Relaxed structures: W9NiSi6

One point defect at a time was put into W9NiSi6: Si vacancy (next to 2 Si and 8 W); Si-on-W antisite (15-fold site). The perfect cell has 32 atoms. Its lattice was held, and the atoms relaxed.

W9NiSi6 (C2), relaxed in r2SCAN:
{"group": "C2", "cell": {"a": 10.736, "b": 9.552, "c": 4.902, "beta": 117.17}, "sites": [["Ni", "2a", 0, 0.9996, 0], ["Si", "2a", 0, 0.5, 0], ["Si", "2b", 0, 0.5, 0.5], ["Si", "4c", 0.1617, 0.8383, 0.9391], ["Si", "4c", 0.1618, 0.1618, 0.3841], ["W", "2b", 0, 0.0002, 0.5], ["W", "4c", 0.0767, 0.2753, 0.8255], ["W", "4c", 0.0768, 0.7247, 0.328], ["W", "4c", 0.2247, 0.5768, 0.976], ["W", "4c", 0.2248, 0.4233, 0.4735]]}

W9NiSi6 (C2), relaxed in PBEsol:
{"group": "C2", "cell": {"a": 10.713, "b": 9.532, "c": 4.888, "beta": 117.15}, "sites": [["Ni", "2a", 0, 0.0003, 0], ["Si", "2a", 0, 0.5, 0], ["Si", "2b", 0, 0.5, 0.5], ["Si", "4c", 0.162, 0.162, 0.3855], ["Si", "4c", 0.162, 0.8379, 0.9388], ["W", "2b", 0, 0.9998, 0.5], ["W", "4c", 0.0766, 0.725, 0.3277], ["W", "4c", 0.0767, 0.275, 0.8255], ["W", "4c", 0.225, 0.4234, 0.4738], ["W", "4c", 0.225, 0.5766, 0.9761]]}

A neutral Si vacancy (next to 2 Si and 8 W) in W9NiSi6 (C2), 32-atom cell, relaxed in r2SCAN:
{"group": "C2", "cell": {"a": 10.736, "b": 9.552, "c": 9.804, "beta": 117.17}, "sites": [["Ni", "2a", 0, 0.9967, 0], ["Ni", "2b", 0, 0.01, 0.5], ["Si", "2b", 0, 0.5, 0.5], ["Si", "4c", 0.0003, 0.4998, 0.7603], ["Si", "4c", 0.1611, 0.8366, 0.9684], ["Si", "4c", 0.1613, 0.1618, 0.1883], ["Si", "4c", 0.1614, 0.8395, 0.4732], ["Si", "4c", 0.1619, 0.1617, 0.6955], ["W", "4c", 0.0018, 0.9989, 0.2505], ["W", "4c", 0.0765, 0.7241, 0.6644], ["W", "4c", 0.0768, 0.2769, 0.412], ["W", "4c", 0.0771, 0.7212, 0.1608], ["W", "4c", 0.0772, 0.2771, 0.9156], ["W", "4c", 0.2233, 0.4233, 0.2319], ["W", "4c", 0.2238, 0.5778, 0.4873], ["W", "4c", 0.2247, 0.575, 0.9918], ["W", "4c", 0.2247, 0.4229, 0.7368]]}

A neutral Si vacancy (next to 2 Si and 8 W) in W9NiSi6 (C2), 32-atom cell, relaxed in PBEsol:
{"group": "C2", "cell": {"a": 10.713, "b": 9.532, "c": 9.777, "beta": 117.15}, "sites": [["Ni", "2a", 0, 0.9958, 0], ["Ni", "2b", 0, 0.0124, 0.5], ["Si", "2b", 0, 0.4999, 0.5], ["Si", "4c", 0.0002, 0.4998, 0.7613], ["Si", "4c", 0.1614, 0.8364, 0.968], ["Si", "4c", 0.1614, 0.1618, 0.1885], ["Si", "4c", 0.1615, 0.8393, 0.4737], ["Si", "4c", 0.1622, 0.1621, 0.6965], ["W", "4c", 0.0023, 0.9986, 0.2508], ["W", "4c", 0.0763, 0.7241, 0.6646], ["W", "4c", 0.0769, 0.2768, 0.412], ["W", "4c", 0.077, 0.2771, 0.9156], ["W", "4c", 0.077, 0.7211, 0.1604], ["W", "4c", 0.2233, 0.4231, 0.2317], ["W", "4c", 0.2239, 0.5776, 0.4872], ["W", "4c", 0.2247, 0.5751, 0.9919], ["W", "4c", 0.2248, 0.4231, 0.7369]]}

A neutral Si-on-W antisite (15-fold site) in W9NiSi6 (C2), 32-atom cell, relaxed in r2SCAN:
32
Lattice="-4.776 4.776 -2.451 -4.776 -4.776 -2.451 0 0 9.804" pbc="T T T"
Si -4.765 -0.062 -2.416
Si -3.241 -3.11 -1.306
Si -6.349 3.196 -1.312
W -5.551 -2.158 -1.22
W -6.958 0.752 -1.242
W -4.074 2.153 -1.217
Ni -9.431 -0.059 -0.025
Si -4.776 -0.062 -0.027
W -2.674 0.631 1.079
W -6.94 -0.754 1.237
W -5.521 2.122 1.188
W -4.123 -2.173 1.264
Si -3.237 3.197 1.302
Si -4.805 -0.005 2.441
W -0.057 0 2.435
Si -6.312 3.211 3.442
Si -3.239 -3.23 3.555
W -5.527 -2.16 3.709
W -2.674 -0.713 3.66
W -6.954 0.749 3.684
W -4.048 2.128 3.657
Si -1.587 1.506 3.896
Si -4.8 0.029 4.918
W -4.752 4.726 4.889
W -4.056 -2.138 6.092
W -6.972 -0.644 6.141
Si -6.355 -3.114 6.209
W -5.509 2.132 6.18
W -2.631 0.628 6.271
Si -3.229 3.211 6.284
Ni -4.741 -4.589 7.342
Si -2.165 -0.625 8.577

A neutral Si-on-W antisite (15-fold site) in W9NiSi6 (C2), 32-atom cell, relaxed in PBEsol:
32
Lattice="-4.7662 4.7662 -2.4442 -4.7662 -4.7662 -2.4442 0 0 9.7767" pbc="T T T"
Si -4.755 -0.062 -2.41
Si -3.23 -3.094 -1.288
Si -6.339 3.187 -1.308
W -5.541 -2.156 -1.216
W -6.941 0.748 -1.24
W -4.067 2.153 -1.213
Ni -9.377 -0.065 -0.026
Si -4.764 -0.063 -0.028
W -2.666 0.63 1.081
W -6.926 -0.754 1.236
W -5.512 2.119 1.185
W -4.115 -2.174 1.26
Si -3.227 3.186 1.288
Si -4.796 -0.005 2.435
W -0.068 0.001 2.429
Si -6.3 3.206 3.434
Si -3.232 -3.223 3.555
W -4.041 2.125 3.644
W -5.518 -2.156 3.699
W -2.668 -0.712 3.651
W -6.943 0.748 3.671
Si -1.585 1.504 3.888
Si -4.793 0.028 4.903
W -4.75 4.714 4.876
W -4.048 -2.135 6.077
W -6.962 -0.641 6.125
Si -6.345 -3.109 6.19
W -2.628 0.632 6.25
W -5.496 2.126 6.158
Si -3.224 3.204 6.264
Ni -4.707 -4.559 7.324
Si -2.19 -0.634 8.544
